Orthorhombic Zn2Ni2TiSiO8 from first principles

Zn2Ni2TiSiO8 was built from Ni4TiGeO8 (F-43m) by replacing Ge by Si, then replacing 50% of the Ni by Zn in an ordered pattern.

How was it computed?
Structure relaxed by PBEsol in our DFT code. Also run on that structure: the hybrid HSE06 (our DFT code).

Computing times, on virtual CPUs of a shared Intel Xeon (Granite Rapids) server
Method | k-points | One run
PBEsol (our DFT code) | 5×5×5 | 3 min on 2 CPUs
r2SCAN+rVV10 (our DFT code) | 5×5×5 | 2.5 min on 2 CPUs
HSE06 (our DFT code) | 3×3×3 | 2.1 min on 4 CPUs
One run is the wall time to compute the 14-atom cell from scratch, at fixed geometry with those k-points, plus any analysis of its bands, orbitals and charges, which differs between methods.

The HSE06 k-mesh misses a band edge, which was reached by a step of 0.12 eV along the PBEsol bands. Bulk Zn2Ni2TiSiO8 was computed with parallel spins. At its relaxed geometry under PBEsol, the lower of two antiparallel starts ends within 15 meV per magnetic atom, so the true order is left open.

What does the calculation predict?
Method | Band gap (eV) | Formation energy (eV/atom) | Spin moment per atom (μB) | Volume per atom (Å³)
PBEsol | 0.91 | −1.829 | 0.29 | 9.91
HSE06 | 4.45 | n/a | 0.29 | n/a

In PBEsol the valence edge is mainly O p and Ni d; the conduction edge is mainly Ni d. In Quantum ESPRESSO, PBEsol gives a band gap of 0.82 eV.

What is known of its stability?
At 0 K, PBEsol finds no imaginary vibration at the zone centre.

Where are the atoms?
The crystal is orthorhombic (Imm2). Its primitive cell in extended XYZ format, in Å:
14
Lattice="-0.0102 4.1074 4.1132 4.1074 -0.0102 4.1132 4.0972 4.0972 0" pbc="T T T"
O 5.157 7.134 5.136
O 5.137 5.137 7.139
O 7.155 7.155 7.139
O 7.134 5.157 5.136
O 5.188 3.007 5.226
O 5.181 5.181 3.046
O 3.014 3.014 3.046
O 3.007 5.188 5.226
Ti 4.097 4.097 8.207
Zn 3.077 5.118 3.101
Zn 5.118 3.077 3.101
Ni 3.07 3.07 5.143
Ni 5.124 5.124 5.143
Si 2.049 2.049 2.08